Relaxed structures: Fe

A uniaxial stress strained pure Fe along [110]. Positive strain is tensile. The atoms and the rest of the lattice relaxed, so that the only stress is the imposed one.

Fe (Im-3m), +0.75% uniaxial strain along [110], spin-polarized, relaxed in PBEsol (GPAW):
{"group": "Fmmm", "cell": {"a": 2.792, "b": 3.962, "c": 3.993}, "sites": [["Fe", "4a", 0, 0, 0]]}

Fe (Im-3m), +1.5% uniaxial strain along [110], spin-polarized, relaxed in PBEsol (GPAW):
{"group": "Fmmm", "cell": {"a": 2.782, "b": 3.96, "c": 4.023}, "sites": [["Fe", "4a", 0, 0, 0]]}

Fe (Im-3m), +2.25% uniaxial strain along [110], spin-polarized, relaxed in PBEsol (GPAW):
{"group": "Fmmm", "cell": {"a": 2.774, "b": 3.957, "c": 4.053}, "sites": [["Fe", "4a", 0, 0, 0]]}

Fe (Im-3m), +2.25% uniaxial strain along [110], other dimensions held, spin-polarized, relaxed in PBEsol (GPAW):
{"group": "Fmmm", "cell": {"a": 2.803, "b": 3.963, "c": 4.053}, "sites": [["Fe", "4a", 0, 0, 0]]}
